Relaxed structures: Sn3Si3N8

In Sn3Si3N8, one Si atom in 6 was replaced by Ga, In or Bi. All runs used one cell of 28 atoms, in which the atoms and the lattice relaxed.

Ga substituting for Si in Sn3Si3N8 (P-6), 1 in 6, spin-polarized, relaxed in r2SCAN (VASP):
28
Lattice="0 0 6.3457 8.3216 0.0531 0 4.2068 7.1621 0" pbc="T T T"
Si 5.606 1.275 0
Ga 2.529 1.865 0
N 7.167 2.01 0
N 4.345 2.438 0
Si 4.523 4.143 0
N 3.009 4.977 0
N 6.456 7.165 0
N 5.508 0.395 1.584
Sn 8.069 2.771 1.608
N 5.268 4.541 1.604
N 8.322 4.805 1.577
Sn 10.229 5.533 1.589
Sn 6.701 6.043 1.59
N 1.749 2.378 1.711
N 2.502 0.096 3.173
Si 5.511 1.278 3.173
Si 2.504 1.833 3.173
N 6.995 2.151 3.173
N 4.17 2.397 3.173
Si 4.489 4.116 3.173
N 3.048 5.068 3.173
N 1.749 2.378 4.635
Sn 8.069 2.771 4.738
N 5.268 4.541 4.742
N 5.508 0.395 4.762
N 8.322 4.805 4.769
Sn 10.229 5.533 4.756
Sn 6.701 6.043 4.755

Ga substituting for Si in Sn3Si3N8 (P-6), 1 in 6, spin-polarized, relaxed in PBEsol (VASP):
28
Lattice="0 0 6.345 8.3129 0.059 0 4.2076 7.1434 0" pbc="T T T"
N 2.205 0.036 0
Si 5.587 1.244 0
Ga 2.522 1.893 0
N 7.163 1.967 0
N 4.34 2.426 0
Si 4.549 4.128 0
N 3.04 4.981 0
N 5.482 0.365 1.584
Sn 8.037 2.77 1.605
N 5.301 4.526 1.602
N 8.308 4.797 1.575
Sn 10.228 5.48 1.591
Sn 6.709 6.057 1.586
N 1.743 2.425 1.704
N 2.468 0.124 3.172
Si 5.493 1.245 3.172
Si 2.495 1.866 3.172
N 6.991 2.11 3.172
N 4.172 2.392 3.172
Si 4.521 4.105 3.172
N 3.082 5.071 3.172
N 1.743 2.425 4.641
Sn 8.037 2.77 4.74
N 5.301 4.526 4.743
N 5.482 0.365 4.761
N 8.308 4.797 4.77
Sn 10.228 5.48 4.754
Sn 6.709 6.057 4.759

In substituting for Si in Sn3Si3N8 (P-6), 1 in 6, spin-polarized, relaxed in r2SCAN (VASP):
28
Lattice="0 0 6.4064 8.402 0.0986 0 4.2868 7.1938 0" pbc="T T T"
Si 5.786 1.282 0
In 2.598 1.928 0
N 7.363 1.983 0
N 4.593 2.504 0
Si 4.623 4.215 0
N 3.031 4.909 0
N 6.369 7.112 0
N 5.616 0.416 1.593
Sn 8.138 2.834 1.639
N 5.321 4.592 1.637
N 8.41 4.867 1.575
Sn 10.341 5.549 1.608
Sn 6.774 6.078 1.617
N 1.731 2.47 1.821
N 2.542 0.116 3.203
Si 5.582 1.306 3.203
Si 2.527 1.862 3.203
N 7.036 2.232 3.203
N 4.213 2.409 3.203
Si 4.536 4.139 3.203
N 3.093 5.092 3.203
N 1.731 2.47 4.585
N 5.616 0.416 4.813
Sn 8.138 2.834 4.767
N 5.321 4.592 4.769
N 8.41 4.867 4.832
Sn 10.341 5.549 4.799
Sn 6.774 6.078 4.79

In substituting for Si in Sn3Si3N8 (P-6), 1 in 6, spin-polarized, relaxed in PBEsol (VASP):
28
Lattice="0 0 6.399 8.3944 0.1136 0 4.2961 7.1656 0" pbc="T T T"
Si 5.779 1.239 0
N 7.371 1.936 0
In 2.595 1.958 0
N 4.597 2.477 0
Si 4.659 4.188 0
N 3.07 4.895 0
N 6.297 7.131 0
N 5.603 0.379 1.594
Sn 8.106 2.84 1.631
N 5.368 4.564 1.632
N 8.392 4.869 1.558
Sn 10.347 5.471 1.611
Sn 6.775 6.098 1.607
N 1.734 2.554 1.813
N 2.48 0.159 3.2
Si 5.573 1.264 3.2
Si 2.523 1.907 3.2
N 7.037 2.197 3.2
N 4.221 2.398 3.2
Si 4.582 4.119 3.2
N 3.149 5.099 3.2
N 1.734 2.554 4.586
N 5.603 0.379 4.805
Sn 8.106 2.84 4.768
N 5.368 4.564 4.767
N 8.392 4.869 4.841
Sn 10.347 5.471 4.788
Sn 6.775 6.098 4.792

Bi substituting for Si in Sn3Si3N8 (P-6), 1 in 6, spin-polarized, relaxed in r2SCAN (VASP):
28
Lattice="0 0 6.467 8.3938 0.058 0 4.2469 7.2196 0" pbc="T T T"
Si 5.772 1.261 0
Bi 2.522 1.979 0
N 7.357 1.964 0
N 4.617 2.513 0
Si 4.629 4.225 0
N 3.002 4.878 0
N 6.426 7.095 0
N 5.602 0.395 1.603
N 8.411 4.861 1.595
Sn 10.321 5.559 1.625
Sn 6.795 6.061 1.647
Sn 8.036 2.873 1.664
N 5.313 4.608 1.655
N 1.629 2.433 1.924
N 2.59 0.081 3.233
Si 5.544 1.286 3.233
Si 2.519 1.812 3.233
N 6.982 2.221 3.233
N 4.179 2.406 3.233
Si 4.515 4.152 3.233
N 3.067 5.098 3.233
N 1.629 2.433 4.543
Sn 8.036 2.873 4.803
N 5.313 4.608 4.812
Sn 10.321 5.559 4.842
Sn 6.795 6.061 4.82
N 5.602 0.395 4.864
N 8.411 4.861 4.872

Bi substituting for Si in Sn3Si3N8 (P-6), 1 in 6, spin-polarized, relaxed in PBEsol (VASP):
28
Lattice="0 0 6.4519 8.3597 0.078 0 4.2468 7.224 0" pbc="T T T"
Si 5.759 1.227 0
N 7.35 1.943 0
Bi 2.512 2.003 0
N 4.613 2.496 0
Si 4.658 4.21 0
N 3.027 4.859 0
N 6.288 7.129 0
N 5.574 0.366 1.6
N 5.358 4.579 1.65
N 8.372 4.899 1.586
Sn 10.303 5.527 1.628
Sn 6.769 6.11 1.638
Sn 7.972 2.914 1.654
N 1.635 2.548 1.912
N 2.498 0.128 3.226
Si 5.527 1.253 3.226
Si 2.498 1.867 3.226
N 6.978 2.182 3.226
N 4.178 2.401 3.226
Si 4.55 4.137 3.226
N 3.124 5.127 3.226
N 1.635 2.548 4.54
Sn 7.972 2.914 4.797
N 5.358 4.579 4.802
Sn 10.303 5.527 4.824
Sn 6.769 6.11 4.814
N 5.574 0.366 4.852
N 8.372 4.899 4.866
